FeNiO2 (P2/m)

This crystal was derived from CoNiO2 (P4/mmm; itself made from NiO by substitution) by replacing Co by Fe.

Structure relaxed by PBE in the program VASP.

Computing times, on virtual CPUs of a shared server
Method | k-points | One run
PBE (VASP) | 13×8×8 | 3.7 min on 8 CPUs
One run is the wall time to compute the 8-atom cell from scratch, at fixed geometry with those k-points, plus any analysis of its bands, orbitals and charges, which differs between methods.

The density of states is a broadened average over interpolated bands, and can be 20% or more from the value at the Fermi level itself. The orbitals' densities at the program's own Fermi level add up to more than the PBE density of states. Two such values in three are over 10% too low, and some by half. PBE often misses the gap of magnetic compounds like this one. Bulk FeNiO2 was computed with one antiparallel order, which can lower its symmetry. At its relaxed geometry under PBE, the parallel order ends about 115 meV per magnetic atom higher, and no other order was tried. A review of the runs doubts the density of states from PBE (VASP), as the average over energy may be far from the value at the Fermi level itself, and can even change the other way.

The crystal is monoclinic (P2/m). Its 8-atom cell in POSCAR format:
FeNiO2
1.0
0 0 -2.9315
-1.5832 4.935 0
5.271 0.149 0
O Fe Ni
4 2 2
Direct
0 0.75 0.25
0.5 0.75 0.75
0 0.25 0.75
0.5 0.25 0.25
0.5 0.5 0
0.5 0 0.5
0 0 0
0 0.5 0.5

Property | PBE
Formation energy (eV/atom) | −0.755
Volume per atom (Å³) | 9.62
Density of states within 0.4 eV of E_F (states/eV per atom) | 0.76

It has no band gap in PBE, and the states at the Fermi level are mainly Fe d and Ni d.

The machine-learned potential PET-OMat-S relaxes the crystal into a higher symmetry, or very nearly so.